In3GaN2As2 (Cmm2)

The starting structure is that of GaAl3N4 (P-43m), with half of the N replaced by As and Al replaced by In in one ordered arrangement.

Structure relaxed by PBE in the program Quantum ESPRESSO. Relaxed separately: the machine-learned potential MACE-MPA-0.

Computing times, on virtual CPUs of a shared server
Method | k-points | One run
PBE (Quantum ESPRESSO) | 7×7×7 | 2.7 min on 8 CPUs
r2SCAN+rVV10 (VASP) | 7×7×7 | not given
MACE-MPA-0 | n/a | under 1 s on 1 CPU
One run is the wall time to compute the 8-atom cell from scratch, at fixed geometry with those k-points, plus any analysis of its bands, orbitals and charges, which differs between methods.

The density of states is a broadened average over interpolated bands, and can be 20% or more from the value at the Fermi level itself.

The crystal is orthorhombic (Cmm2). Its primitive cell in POSCAR format:
In3GaN2As2
1.0
3.7865 -3.9315 0
3.7865 3.9315 0
0 0 5.5537
N Ga As In
2 1 2 3
Direct
0.2348 0.2348 0.759
0.7652 0.7652 0.759
0 0 0.9397
0.2347 0.7653 0.2331
0.7653 0.2347 0.2331
0.5 0 0.5567
0.5 0.5 0.9628
0 0.5 0.5567

Property | PBE | MACE-MPA-0
Formation energy (eV/atom) | 0.080 | 0.006
Volume per atom (Å³) | 20.67 | 20.39
Bulk modulus (GPa) | n/a | 77
Density of states within 0.4 eV of E_F (states/eV per atom) | 0.17 | n/a

It has no band gap in PBE.

At 0 K, MACE-MPA-0 finds no imaginary vibration in a supercell of 64 atoms. In PBE it is unstable against its elements.